Relaxed structures: Fe2Pt3Ni3

Biaxial strain was applied to Fe2Pt3Ni3 in the (001) plane. Positive strain is tensile. Indices refer to the conventional cell of the ordered crystal (Pmm2). On the cubic axes of the simpler crystal in which Ni and Pt aren't told apart, (001) is of the type {110}. The atoms and the rest of the lattice relaxed, so that the only stress is the imposed one.

Fe2Pt3Ni3 (Pmm2), +0.8% biaxial strain in the (001) plane, spin-polarized, relaxed in PBEsol (Quantum ESPRESSO):
{"group": "Pmm2", "cell": {"a": 3.67, "b": 5.331, "c": 5.205}, "sites": [["Fe", "1a", 0, 0, 0.9945], ["Fe", "1b", 0, 0.5, 0.5181], ["Ni", "1b", 0, 0.5, 0.9851], ["Ni", "2h", 0.5, 0.2618, 0.7499], ["Pt", "1a", 0, 0, 0.5224], ["Pt", "2h", 0.5, 0.254, 0.24]]}

Fe2Pt3Ni3 (Pmm2), +1.6% biaxial strain in the (001) plane, spin-polarized, relaxed in PBEsol (Quantum ESPRESSO):
{"group": "Pmm2", "cell": {"a": 3.699, "b": 5.373, "c": 5.171}, "sites": [["Fe", "1a", 0, 0, 0.9961], ["Fe", "1b", 0, 0.5, 0.517], ["Ni", "1b", 0, 0.5, 0.9863], ["Ni", "2h", 0.5, 0.2624, 0.7491], ["Pt", "1a", 0, 0, 0.5219], ["Pt", "2h", 0.5, 0.2542, 0.2402]]}

Fe2Pt3Ni3 (Pmm2), +2.4% biaxial strain in the (001) plane, spin-polarized, relaxed in PBEsol (Quantum ESPRESSO):
{"group": "Pmm2", "cell": {"a": 3.728, "b": 5.416, "c": 5.141}, "sites": [["Fe", "1a", 0, 0, 0.9976], ["Fe", "1b", 0, 0.5, 0.5159], ["Ni", "1b", 0, 0.5, 0.9874], ["Ni", "2h", 0.5, 0.2631, 0.7483], ["Pt", "1a", 0, 0, 0.5215], ["Pt", "2h", 0.5, 0.2542, 0.2404]]}

Fe2Pt3Ni3 (Pmm2), +2.4% biaxial strain in the (001) plane, other dimensions held, spin-polarized, relaxed in PBEsol (Quantum ESPRESSO):
{"group": "Pmm2", "cell": {"a": 3.728, "b": 5.416, "c": 5.24}, "sites": [["Fe", "1a", 0, 0, 0.9959], ["Fe", "1b", 0, 0.5, 0.5175], ["Ni", "1b", 0, 0.5, 0.9861], ["Ni", "2h", 0.5, 0.262, 0.749], ["Pt", "1a", 0, 0, 0.5222], ["Pt", "2h", 0.5, 0.254, 0.2402]]}
